Monoclinic Sc3Ga2N5 from first principles

This crystal was modelled from Sc3Al2N5 (C2/m; itself made from ScN by substitution) by replacing Al by Ga.

How was it computed?
We optimised the atoms and lattice with plane-wave PBE in VASP, keeping the symmetry. For comparison we relaxed it with the machine-learned potential PET-OMAD-S.

Computing times, on virtual CPUs of a shared server
Method | k-points | One run
PBE (VASP) | 11×11×5 | 3.9 min on 6 CPUs
PET-OMAD-S | n/a | under 1 s on 1 CPU
One run is the wall time to compute the 10-atom cell from scratch, at fixed geometry with those k-points, plus any analysis of its bands, orbitals and charges, which differs between methods.

Where are the atoms?
The crystal is monoclinic (C2/m). Its primitive cell in POSCAR format:
Sc3Ga2N5
1.0
5.2027 -1.571 0.0295
5.2027 1.571 0.0295
-3.7461 0 6.6466
N Ga Sc
5 2 3
Direct
0.5999 0.5999 0.3987
0.8008 0.8008 0.1907
0 0 0
0.1992 0.1992 0.8093
0.4001 0.4001 0.6013
0.3981 0.3981 0.1019
0.6019 0.6019 0.8981
0.8041 0.8041 0.7093
0 0 0.5
0.1959 0.1959 0.2907

Sc has 6 N at 2.16 to 2.29 Å; Ga has 6 N at 2.15 to 2.24 Å.

What is known of its stability?
At 0 K, PET-OMAD-S finds no imaginary vibration in a supercell of 80 atoms.

What does the calculation predict?
Property | PBE | PET-OMAD-S
Band gap (eV) | 0.85 | n/a
Formation energy (eV/atom) | −1.105 | −1.293
Volume per atom (Å³) | 10.90 | 10.50
Bulk modulus (GPa) | n/a | 210
Harmonic-mean electron mass (m_e) | 0.397 | n/a
Harmonic-mean hole mass (m_e) | 0.44 | n/a

In PBE the gap is indirect; the valence edge is mainly N p; the conduction edge is mainly Sc d.